Crystal record: MgTiNi4 (F-43m)

MgTiNi4 was modelled from MgHfNi4 (F-43m) by replacing Hf by Ti.

How was it computed?
We optimised the atoms and lattice with plane-wave r2SCAN in our DFT code, keeping the symmetry. For comparison we relaxed it with the hybrid HSE06 (our DFT code).

Computing times, on virtual CPUs of a shared AMD EPYC server
Method | k-points | One run
r2SCAN (our DFT code) | 10×10×10 | 38 s on 1 CPU
LAK (VASP) | 10×10×10 | not given
rMS-RPBEl (VASP) | 10×10×10 | not given
HSE06 (our DFT code) | 8×8×8 | 65 s on 6 CPUs
One run is the wall time to compute the 6-atom cell from scratch, at fixed geometry with those k-points, plus any analysis of its bands, orbitals and charges, which differs between methods.

The properties listed below are for a state with no moment on Ni. The plasma energy is the unscreened one, from the bands' slopes on the Fermi surface, which was sampled on a fine grid of its own, and not on the k-mesh. It is not the plasmon's energy, which is shifted by transitions between bands. Among metals that have been measured, Drude fits to optical data mostly come within 10% of such values for simple and noble metals. They are up to about 40% lower for transition metals and their compounds, and lower still for strongly correlated ones. The resistivity is only the part that phonons cause in a perfect, ordered crystal, by the Boltzmann equation with harmonic phonons and no thermal expansion. In tests, half of 74 compounds measured 1.1 to 2 times r2SCAN's value, or 1.2 to 2.1 times PBEsol's, in part from their defects. A quarter measured more, carbides often several times as much, and a few about a third less than was computed. HSE06 tends to make a metal's bands too wide and its moments too large, so a GGA is often nearer to measurement.

Where are the atoms?
The crystal is cubic (F-43m). Its primitive cell in extended XYZ format, in Å:
6
Lattice="0 3.3355 3.3355 3.3355 0 3.3355 3.3355 3.3355 0" pbc="T T T"
Mg 0 0 0
Ni 4.171 2.5 4.171
Ni 4.171 4.171 2.5
Ni 2.5 2.5 2.5
Ni 2.5 4.171 4.171
Ti 5.003 5.003 5.003

What is known of its stability?
At 0 K, r2SCAN finds no imaginary vibration in a supercell of 162 atoms.

What does the calculation predict?
Formation energy (eV/atom): r2SCAN gives −0.289, HSE06 gives −0.197
Volume per atom (Å³): r2SCAN gives 12.37, HSE06 gives 12.35
Resistivity from phonons at 300 K (mean over directions), in μΩ cm: r2SCAN gives 30.6
Drude plasma energy (mean over directions), in eV: r2SCAN gives 2.66

It has no band gap in r2SCAN, and the states at the Fermi level are mainly Ni d. It has none in HSE06 either.